Relaxed structures: WMo

Films of WMo with (100) faces were cut to different thicknesses. Each has the bulk's composition, and bare surfaces. The in-plane lattice was held at the bulk's, and all atoms relaxed.

The (100) surface of WMo (Cmmm), 4.8 Å film, relaxed in PBE (Quantum ESPRESSO):
6
Lattice="4.4701 0 0 0 4.496 0 0 0 16.1752" pbc="T T F"
Mo 2.235 0 6.584
W 0 2.248 6.667
W 0 0 8.088
Mo 2.235 2.248 8.088
W 0 2.248 9.509
Mo 2.235 0 9.592

The (100) surface of WMo (Cmmm), 6.4 Å film, relaxed in PBE (Quantum ESPRESSO):
8
Lattice="4.4701 0 0 0 4.496 0 0 0 17.7628" pbc="T T F"
Mo 2.235 0 6.66
W 0 2.248 6.674
W 0 0 8.018
Mo 2.235 2.248 8.006
W 0 2.248 9.744
Mo 2.235 0 9.757
W 0 0 11.089
Mo 2.235 2.248 11.103
